Crystal record: InAsCrO6 (P312)

InAsCrO6 was derived from Sb2CrO6 (P-31m; itself made from MnSb2O6 by substitution) by replacing Sb by As, then replacing As by In, then replacing 50% of the In by As in an ordered pattern.

Structure relaxed by PBEsol in the program VASP. Relaxed separately: the machine-learned potential MACE-MPA-0.

Computing times, on virtual CPUs of a shared server
Method | k-points | One run
PBEsol (VASP) | 7×7×8 | 5.8 min on 2 CPUs
r2SCAN (VASP) | 7×7×8 | 4.5 min on 6 CPUs
MACE-MPA-0 | n/a | under 1 s on 1 CPU
One run is the wall time to compute the 9-atom cell from scratch, at fixed geometry with those k-points, plus any analysis of its bands, orbitals and charges, which differs between methods.

The density of states is a broadened average over interpolated bands, and can be 20% or more from the value at the Fermi level itself. PBEsol often misses the gap of magnetic compounds like this one. The spins were started parallel, and another order may lie lower.

Property | Method and value
Formation energy (eV/atom) | PBEsol gives −1.403
Spin moment per atom (μB) | PBEsol gives 0.22
Volume per atom (Å³) | PBEsol gives 10.23, MACE-MPA-0 gives 10.99
Bulk modulus (GPa) | MACE-MPA-0 gives 152
Density of states within 0.4 eV of E_F (states/eV per atom) | PBEsol gives 0.29

It has no band gap in PBEsol, and the states at the Fermi level are mainly Cr d and O p.

At 0 K, MACE-MPA-0 finds no imaginary vibration in a supercell of 72 atoms.

data_InAsCrO6
_symmetry_space_group_name_H-M 'P312'
_symmetry_Int_Tables_number 149
_cell_length_a 5.013
_cell_length_b 5.013
_cell_length_c 4.231
_cell_angle_alpha 90
_cell_angle_beta 90
_cell_angle_gamma 120
loop_
_atom_site_label
_atom_site_fract_x
_atom_site_fract_y
_atom_site_fract_z
O1 0.0361 0.3437 0.2509
Cr1 0 0 0
As1 0.3333 0.6667 0.5
In1 0.6667 0.3333 0.5